Relaxed structures: Ta3Nb3V2N8

The amount of B in Ta3Nb3V2N8 was varied, by putting it in place of one N atom (site 7 of 8) in cells of 48 and 16 atoms. In each cell the atoms and the lattice relaxed.

B substituting for N (site 7 of 8) in Ta3Nb3V2N8 (P3m1), 4.17% B, relaxed in PBEsol (VASP):
{"group": "P31m", "cell": {"a": 5.018, "c": 22.437}, "sites": [["B", "1a", 0, 0, 0.2457], ["N", "1a", 0, 0, 0.0009], ["N", "1a", 0, 0, 0.1162], ["N", "1a", 0, 0, 0.3744], ["N", "1a", 0, 0, 0.502], ["N", "1a", 0, 0, 0.63], ["N", "1a", 0, 0, 0.758], ["N", "1a", 0, 0, 0.8731], ["N", "2b", "1/3", "2/3", 0.0009], ["N", "2b", "1/3", "2/3", 0.1156], ["N", "2b", "1/3", "2/3", 0.2448], ["N", "2b", "1/3", "2/3", 0.3755], ["N", "2b", "1/3", "2/3", 0.502], ["N", "2b", "1/3", "2/3", 0.63], ["N", "2b", "1/3", "2/3", 0.758], ["N", "2b", "1/3", "2/3", 0.8731], ["Nb", "3c", 0, 0.6624, 0.3095], ["Nb", "3c", 0, 0.6667, 0.5662], ["Nb", "3c", 0, 0.6667, 0.6942], ["Ta", "3c", 0, 0.6637, 0.1808], ["Ta", "3c", 0, 0.6666, 0.9371], ["Ta", "3c", 0, 0.6669, 0.438], ["V", "3c", 0, 0.6667, 0.8154], ["V", "3c", 0, 0.6673, 0.0589]]}

B substituting for N (site 7 of 8) in Ta3Nb3V2N8 (P3m1), 12.5% B, relaxed in PBEsol (VASP):
16
Lattice="-1.4425 2.4984 0 -1.4425 -2.4984 0 0 0 23.0481" pbc="T T T"
N -1.442 0.833 0.115
Ta 0 0 1.557
N -1.442 0.833 2.994
V 0 0 4.291
N -1.442 0.833 5.577
Nb 0 0 7.014
N -1.442 0.833 8.459
Nb 0 0 9.891
N -1.442 0.833 11.342
Ta 0 0 12.774
N -1.442 0.833 14.209
Nb 0 0 15.656
B -1.442 0.833 17.403
Ta 0 0 19.138
N -1.442 0.833 20.57
V 0 0 21.871
